Relaxed structures: In5N3P2

In In5N3P2, one In atom in 15 (site 3 of 5) was replaced by Sn, Hg or Pb. All runs used one cell of 30 atoms, in which the atoms and the lattice relaxed.

In5N3P2 (Cm), relaxed in r2SCAN (our DFT code):
{"group": "Cm", "cell": {"a": 6.527, "b": 3.769, "c": 15.816, "beta": 97.89}, "sites": [["In", "2a", 0.1042, 0.5, 0.8125], ["In", "2a", 0.2118, 0, 0.6353], ["In", "2a", 0.3008, 0.5, 0.4024], ["In", "2a", 0.3888, 0, 0.1666], ["In", "2a", 0.4964, 0.5, 0.9892], ["N", "2a", 0.0425, 0, 0.1279], ["N", "2a", 0.1502, 0.5, 0.9506], ["N", "2a", 0.2577, 0, 0.7729], ["P", "2a", 0.3543, 0.5, 0.5625], ["P", "2a", 0.4434, 0, 0.3301]]}

In5N3P2 (Cm), relaxed in PBEsol (our DFT code):
{"group": "Cm", "cell": {"a": 6.49, "b": 3.748, "c": 15.805, "beta": 97.87}, "sites": [["In", "2a", 0.0036, 0, 0.0109], ["In", "2a", 0.1113, 0.5, 0.8339], ["In", "2a", 0.199, 0, 0.5972], ["In", "2a", 0.2882, 0.5, 0.364], ["In", "2a", 0.3957, 0, 0.1873], ["N", "2a", 0.2423, 0.5, 0.227], ["N", "2a", 0.3497, 0, 0.0493], ["N", "2a", 0.4573, 0.5, 0.8721], ["P", "2a", 0.0568, 0.5, 0.6704], ["P", "2a", 0.1462, 0, 0.4379]]}

In5N3P2 (Cm), relaxed in BEEF-vdW (VASP):
{"group": "Cm", "cell": {"a": 6.628, "b": 3.828, "c": 16.045, "beta": 97.91}, "sites": [["In", "2a", 0.1041, 0.5, 0.8121], ["In", "2a", 0.2112, 0, 0.6341], ["In", "2a", 0.3009, 0.5, 0.4024], ["In", "2a", 0.3893, 0, 0.1678], ["In", "2a", 0.4966, 0.5, 0.9897], ["N", "2a", 0.0428, 0, 0.1286], ["N", "2a", 0.1501, 0.5, 0.9503], ["N", "2a", 0.2573, 0, 0.7717], ["P", "2a", 0.3539, 0.5, 0.5622], ["P", "2a", 0.4438, 0, 0.3313]]}

In5N3P2 (Cm), relaxed in HSE06 (our DFT code):
{"group": "Cm", "cell": {"a": 6.512, "b": 3.76, "c": 15.784, "beta": 97.9}, "sites": [["In", "2a", 0.0036, 0, 0.0106], ["In", "2a", 0.111, 0.5, 0.8328], ["In", "2a", 0.1993, 0, 0.5976], ["In", "2a", 0.2883, 0.5, 0.365], ["In", "2a", 0.3959, 0, 0.1876], ["N", "2a", 0.2424, 0.5, 0.2273], ["N", "2a", 0.3499, 0, 0.0497], ["N", "2a", 0.4575, 0.5, 0.8722], ["P", "2a", 0.0566, 0.5, 0.6698], ["P", "2a", 0.1457, 0, 0.4374]]}

Sn substituting for In (site 3 of 5) in In5N3P2 (Cm), 1 in 15, relaxed in r2SCAN (our DFT code):
30
Lattice="-5.666 3.2717 0.0002 -5.6655 -3.271 0.0004 1.8877 1.0898 15.6626" pbc="T T T"
In -7.554 0.001 0.186
In -3.777 -0.001 0.183
In -0.001 0 0.183
N -5.664 -1.091 0.77
N -1.889 -1.089 0.77
N -3.779 2.18 0.768
In -5.663 -1.092 2.939
In -1.889 -1.087 2.938
In -3.78 2.179 2.937
N -9.434 1.085 3.559
N -5.676 1.085 3.559
N -1.889 1.102 3.559
In -9.434 1.086 5.704
In -5.675 1.086 5.704
In -1.889 1.101 5.703
P -3.777 0 6.812
P 0 0 6.812
P -7.554 0 6.908
In -3.777 0 9.296
In 0 0 9.296
Sn -7.555 0 9.418
P -5.653 -1.098 10.478
P -1.889 -1.076 10.478
P -3.791 2.173 10.478
In -5.67 -1.089 13.105
In -7.555 2.177 13.105
In -3.775 2.182 13.104
N -3.78 -2.18 13.651
N -5.665 1.091 13.654
N -1.89 1.088 13.651

Sn substituting for In (site 3 of 5) in In5N3P2 (Cm), 1 in 15, relaxed in PBEsol (our DFT code):
30
Lattice="-5.6399 3.2563 0.0001 -5.6398 -3.2561 0.0002 1.8795 1.0851 15.6285" pbc="T T T"
In -7.519 0 0.186
In -3.76 -0.001 0.182
In -0.001 0 0.182
N -5.638 -1.086 0.767
N -1.88 -1.084 0.767
N -3.762 2.17 0.766
In -5.637 -1.087 2.933
In -1.88 -1.082 2.933
In -3.763 2.169 2.932
N -9.39 1.08 3.549
N -5.65 1.08 3.549
N -1.88 1.097 3.548
In -9.389 1.079 5.688
In -5.65 1.079 5.688
In -1.88 1.098 5.688
P -3.76 0 6.798
P 0 0 6.797
P -7.52 0 6.897
In -3.76 0 9.27
In 0 0 9.27
Sn -7.52 0 9.401
P -5.619 -1.097 10.464
P -1.88 -1.062 10.464
P -3.781 2.159 10.464
In -5.643 -1.084 13.074
In -7.52 2.167 13.074
In -3.758 2.172 13.074
N -3.762 -2.17 13.62
N -5.639 1.086 13.623
N -1.881 1.084 13.62

Sn substituting for In (site 3 of 5) in In5N3P2 (Cm), 1 in 15, relaxed in BEEF-vdW (VASP):
30
Lattice="-5.7548 3.3228 0 -5.7546 -3.3224 0 1.9183 1.1075 15.8874" pbc="T T T"
In -7.672 0.001 0.181
In -3.836 -0.001 0.179
In -0.001 0.001 0.179
N -5.753 -1.108 0.789
N -1.918 -1.106 0.789
N -3.838 2.214 0.787
In -5.753 -1.108 2.99
In -1.918 -1.106 2.99
In -3.838 2.214 2.989
N -9.582 1.102 3.631
N -5.764 1.102 3.631
N -1.918 1.118 3.631
In -9.588 1.105 5.807
In -5.759 1.105 5.807
In -1.919 1.112 5.807
P -3.837 0 6.916
P 0 0 6.916
P -7.673 0 6.997
In -3.836 0 9.432
In 0 0 9.432
Sn -7.672 0 9.54
P -5.746 -1.112 10.607
P -1.918 -1.098 10.607
P -3.845 2.211 10.607
In -5.759 -1.105 13.27
In -7.673 2.21 13.27
In -3.833 2.217 13.27
N -3.839 -2.214 13.837
N -5.753 1.109 13.839
N -1.918 1.105 13.837

Sn substituting for In (site 3 of 5) in In5N3P2 (Cm), 1 in 15, relaxed in HSE06 (our DFT code):
30
Lattice="-5.6489 3.2622 0.0002 -5.6482 -3.261 0.0004 1.8818 1.0865 15.6541" pbc="T T T"
In -7.531 0.001 0.184
In -3.766 -0.001 0.181
In -0.001 0 0.181
N -5.647 -1.087 0.773
N -1.883 -1.086 0.773
N -3.767 2.174 0.771
In -5.646 -1.088 2.935
In -1.883 -1.084 2.935
In -3.768 2.173 2.934
N -9.405 1.082 3.561
N -5.658 1.082 3.561
N -1.883 1.098 3.561
In -9.406 1.083 5.698
In -5.657 1.083 5.697
In -1.883 1.097 5.697
P -3.766 0 6.809
P 0 0 6.809
P -7.532 0.001 6.905
In -3.766 0 9.289
In 0 0 9.289
Sn -7.532 0.001 9.409
P -5.637 -1.093 10.472
P -1.883 -1.074 10.471
P -3.778 2.168 10.471
In -5.653 -1.085 13.098
In -7.533 2.171 13.098
In -3.764 2.176 13.098
N -3.768 -2.174 13.646
N -5.648 1.088 13.648
N -1.884 1.085 13.646

Hg substituting for In (site 3 of 5) in In5N3P2 (Cm), 1 in 15, relaxed in r2SCAN (our DFT code):
30
Lattice="-5.6083 3.2381 0.0004 -5.6082 -3.2379 0.0007 1.8679 1.0784 15.7987" pbc="T T T"
In -7.477 0.001 0.167
In -3.739 -0.001 0.173
In -0.001 0 0.173
N -5.611 -1.078 0.795
N -7.478 2.155 0.795
N -3.736 2.16 0.792
In -5.615 -1.076 2.957
In -7.478 2.151 2.957
In -3.733 2.162 2.955
N -3.752 -2.151 3.589
N -5.595 1.087 3.589
N -1.87 1.064 3.588
In -3.775 -2.138 5.747
In -1.87 1.038 5.746
In -5.572 1.1 5.746
P -7.477 0 6.8
P -3.739 0 6.973
P 0 0 6.972
Hg -7.478 0 9.19
In -3.74 0 9.504
In -0.001 -0.001 9.504
P -5.695 -1.031 10.61
P -7.479 2.06 10.61
P -3.654 2.208 10.61
In -5.611 -1.08 13.17
In -7.48 2.157 13.17
In -3.739 2.159 13.17
N -3.743 -2.158 13.801
N -5.608 1.08 13.796
N -1.871 1.076 13.801

Hg substituting for In (site 3 of 5) in In5N3P2 (Cm), 1 in 15, relaxed in PBEsol (our DFT code):
30
Lattice="-5.5749 3.2188 0.0004 -5.5748 -3.2186 0.0008 1.8567 1.0719 15.7889" pbc="T T T"
In -7.432 0.001 0.165
In -3.717 -0.002 0.172
In -0.002 0.001 0.172
N -5.578 -1.071 0.794
N -7.433 2.142 0.794
N -3.714 2.147 0.79
In -3.709 2.15 2.949
In -5.582 -1.069 2.952
In -7.433 2.138 2.952
N -3.73 -2.138 3.586
N -5.56 1.081 3.586
N -1.858 1.057 3.586
In -3.757 -2.122 5.733
In -1.858 1.026 5.733
In -5.533 1.097 5.732
P -7.432 0.001 6.797
P -3.716 0 6.983
P 0 0 6.982
Hg -7.434 -0.001 9.167
In -3.719 -0.001 9.506
In -0.002 -0.001 9.505
P -5.679 -1.015 10.609
P -7.435 2.027 10.609
P -3.615 2.204 10.609
In -5.578 -1.074 13.166
In -7.436 2.143 13.166
In -3.717 2.146 13.165
N -3.722 -2.145 13.791
N -5.574 1.074 13.786
N -1.86 1.068 13.791

Hg substituting for In (site 3 of 5) in In5N3P2 (Cm), 1 in 15, relaxed in BEEF-vdW (VASP):
30
Lattice="-5.696 3.2887 0.0003 -5.696 -3.2886 0.0007 1.8972 1.0953 16.0432" pbc="T T T"
In -7.594 0.001 0.164
In -3.798 -0.001 0.171
In -0.001 0 0.17
N -5.7 -1.094 0.812
N -7.595 2.188 0.812
N -3.794 2.194 0.81
In -5.703 -1.093 3.007
In -7.595 2.185 3.007
In -3.791 2.196 3.005
N -3.814 -2.183 3.661
N -5.68 1.106 3.66
N -1.899 1.078 3.66
In -3.843 -2.166 5.849
In -1.899 1.043 5.849
In -5.65 1.123 5.849
P -7.594 0 6.871
P -3.797 0 7.089
P 0 0 7.088
Hg -7.596 -0.001 9.301
In -3.799 -0.001 9.663
In -0.001 -0.001 9.662
P -5.787 -1.046 10.766
P -7.596 2.089 10.766
P -3.709 2.244 10.766
In -5.699 -1.097 13.362
In -1.901 -1.098 13.362
In -3.798 2.192 13.361
N -3.801 -2.193 14.009
N -5.696 1.096 14.003
N -1.901 1.093 14.009

Hg substituting for In (site 3 of 5) in In5N3P2 (Cm), 1 in 15, relaxed in HSE06 (our DFT code):
30
Lattice="-5.5936 3.2295 0.0001 -5.5935 -3.2294 0.0001 1.8642 1.0763 15.7695" pbc="T T T"
In -7.457 0.001 0.165
In -3.729 -0.001 0.171
In -0.001 0.001 0.171
N -5.596 -1.075 0.797
N -7.458 2.15 0.797
N -3.726 2.155 0.795
In -5.599 -1.073 2.953
In -7.458 2.146 2.953
In -3.723 2.156 2.951
N -3.742 -2.145 3.584
N -5.58 1.084 3.584
N -1.865 1.061 3.584
In -3.763 -2.134 5.738
In -1.865 1.037 5.738
In -5.559 1.096 5.737
P -7.458 0 6.786
P -3.729 0 6.954
P 0 0 6.954
Hg -7.458 0 9.174
In -3.729 0 9.479
In 0 0 9.479
P -5.678 -1.028 10.59
P -7.459 2.056 10.59
P -3.645 2.202 10.59
In -5.595 -1.077 13.142
In -7.459 2.152 13.142
In -3.728 2.154 13.141
N -3.732 -2.152 13.778
N -5.591 1.078 13.773
N -1.865 1.074 13.778

Pb substituting for In (site 3 of 5) in In5N3P2 (Cm), 1 in 15, relaxed in r2SCAN (our DFT code):
30
Lattice="-5.6755 3.2767 -0.0001 -5.6755 -3.2767 -0.0002 1.8923 1.0925 15.7217" pbc="T T T"
In -7.568 0 0.188
In -3.784 0 0.191
In 0 0 0.191
N -5.676 -1.092 0.773
N -7.567 2.183 0.773
N -3.783 2.185 0.775
In -5.678 -1.091 2.942
In -7.567 2.181 2.942
In -3.781 2.186 2.943
N -3.786 -2.182 3.558
N -5.672 1.094 3.558
N -1.891 1.089 3.558
In -3.805 -2.171 5.707
In -5.654 1.105 5.707
In -1.891 1.067 5.707
P -7.568 0 6.797
P -3.783 0 6.858
P 0 0 6.858
In -3.783 0 9.35
In 0 0 9.35
Pb -7.567 0 9.401
P -5.626 -1.121 10.553
P -1.892 -1.035 10.553
P -3.832 2.157 10.553
In -5.677 -1.092 13.166
In -7.567 2.183 13.166
In -3.782 2.186 13.167
N -9.457 1.091 13.721
N -5.677 1.091 13.719
N -1.892 1.094 13.721

Pb substituting for In (site 3 of 5) in In5N3P2 (Cm), 1 in 15, relaxed in PBEsol (our DFT code):
30
Lattice="-5.6485 3.2607 -0.0001 -5.6489 -3.2614 -0.0003 1.8836 1.0875 15.6841" pbc="T T T"
In -7.532 -0.001 0.188
In -3.766 0 0.19
In 0 0 0.19
N -5.65 -1.087 0.77
N -7.532 2.173 0.77
N -3.765 2.174 0.772
In -5.651 -1.086 2.936
In -7.531 2.171 2.936
In -3.763 2.175 2.937
N -3.767 -2.173 3.547
N -5.647 1.087 3.547
N -1.882 1.085 3.547
In -3.781 -2.164 5.69
In -5.632 1.096 5.69
In -1.882 1.069 5.69
P -7.531 0 6.801
P -3.765 0 6.837
P 0.001 0 6.837
In -3.766 0 9.316
In 0 0 9.316
Pb -7.532 0 9.394
P -5.588 -1.122 10.535
P -1.883 -1.017 10.535
P -3.826 2.139 10.536
In -5.649 -1.087 13.133
In -7.531 2.173 13.133
In -3.764 2.175 13.134
N -9.412 1.085 13.686
N -5.65 1.086 13.685
N -1.882 1.09 13.686

Pb substituting for In (site 3 of 5) in In5N3P2 (Cm), 1 in 15, relaxed in BEEF-vdW (VASP):
30
Lattice="-5.7668 3.3292 -0.0003 -5.767 -3.3296 -0.0007 1.9237 1.1107 15.9534" pbc="T T T"
In -7.69 0 0.184
In -3.845 0 0.186
In 0 0 0.187
N -5.768 -1.109 0.793
N -7.689 2.218 0.793
N -3.844 2.22 0.794
In -5.769 -1.109 2.994
In -7.689 2.217 2.994
In -3.842 2.221 2.995
N -3.846 -2.218 3.632
N -5.765 1.111 3.632
N -1.922 1.107 3.632
In -3.867 -2.207 5.812
In -5.746 1.122 5.812
In -1.922 1.084 5.812
P -7.69 -0.001 6.9
P -3.845 0 6.957
P 0 0 6.958
Pb -7.687 0.001 9.541
In -3.843 0.001 9.483
In 0.002 0.001 9.483
P -5.712 -1.14 10.688
P -1.921 -1.047 10.689
P -3.896 2.19 10.688
In -5.767 -1.109 13.339
In -7.688 2.218 13.339
In -3.842 2.221 13.34
N -9.608 1.109 13.912
N -5.767 1.109 13.911
N -1.921 1.113 13.913

Pb substituting for In (site 3 of 5) in In5N3P2 (Cm), 1 in 15, relaxed in HSE06 (our DFT code):
30
Lattice="-5.6584 3.2675 0.0002 -5.6578 -3.2665 0.0004 1.885 1.0883 15.7051" pbc="T T T"
In -7.545 0 0.187
In -3.772 0.001 0.189
In 0 0 0.188
N -5.659 -1.088 0.777
N -7.544 2.178 0.777
N -3.772 2.179 0.777
In -5.66 -1.088 2.938
In -7.544 2.176 2.938
In -3.77 2.179 2.939
N -3.773 -2.177 3.561
N -5.657 1.09 3.561
N -1.886 1.088 3.561
In -3.789 -2.168 5.7
In -5.641 1.099 5.7
In -1.886 1.069 5.7
P -7.544 0.001 6.814
P -3.772 0 6.846
P 0 0 6.846
In -3.772 0 9.333
In 0 0 9.333
Pb -7.544 0.001 9.397
P -5.612 -1.116 10.536
P -1.887 -1.036 10.536
P -3.819 2.151 10.536
In -5.66 -1.089 13.154
In -7.546 2.177 13.154
In -3.772 2.179 13.154
N -9.43 1.088 13.707
N -5.661 1.088 13.705
N -1.887 1.09 13.706
